In2TeSe (P3m1)

The starting structure is that of InSe (P-6m2), with 1/2 of the Se replaced by Te in one ordered arrangement.

The geometry is from r2SCAN+D3(BJ) (VASP, 450 eV cutoff) under symmetry constraints. Values from rev-vdW-DF2 (VASP) and the machine-learned potential MACE-MPA-0+D3(BJ) follow a separate relaxation.

Computing times, on virtual CPUs of a shared AMD EPYC server
Method | k-points | One run
r2SCAN+D3(BJ) (VASP) | 7×7×2 | not given
r2SCAN+D3(BJ) (GPAW) | 7×7×2 | 2.3 min on 6 CPUs
rev-vdW-DF2 (VASP) | 7×7×2 | not given
r2SCAN (GPAW) | 7×7×2 | 3.1 min on 4 CPUs
HSE06@PBE (GPAW) | 4×4×1 | 68 s on 2 CPUs
G0W0@PBE (VASP) | 3×3×1 | not given
MACE-MPA-0+D3(BJ) | n/a | under 1 s on 1 CPU
One run is the wall time to compute the 8-atom cell from scratch, at fixed geometry with those k-points, plus any analysis of its bands, orbitals and charges, which differs between methods.

Spin-orbit coupling is left out of the properties listed below, though the crystal holds Te.

data_In2TeSe
_symmetry_space_group_name_H-M 'P3m1'
_symmetry_Int_Tables_number 156
_cell_length_a 4.176
_cell_length_b 4.176
_cell_length_c 17.323
_cell_angle_alpha 90
_cell_angle_beta 90
_cell_angle_gamma 120
loop_
_atom_site_label
_atom_site_fract_x
_atom_site_fract_y
_atom_site_fract_z
Se1 0.3333 0.6667 0.1522
Se2 0 0 0.6529
In1 0.6667 0.3333 0.5844
In2 0.6667 0.3333 0.4237
In3 0 0 0.9231
In4 0 0 0.0838
Te1 0.3333 0.6667 0.8396
Te2 0 0 0.3403

Band gap (eV): r2SCAN+D3(BJ) gives 0.54
Formation energy (eV/atom): r2SCAN+D3(BJ) gives −0.537, rev-vdW-DF2 gives −0.369, MACE-MPA-0+D3(BJ) gives −0.371
Volume per atom (Å³): r2SCAN+D3(BJ) gives 32.70, rev-vdW-DF2 gives 32.93, MACE-MPA-0+D3(BJ) gives 32.50
Bulk modulus (GPa): r2SCAN+D3(BJ) gives 24, rev-vdW-DF2 gives 24, MACE-MPA-0+D3(BJ) gives 22

In r2SCAN+D3(BJ) the gap is direct; the valence edge is mainly Se p and Te p.

At 0 K, rev-vdW-DF2 finds no imaginary vibration at the zone centre.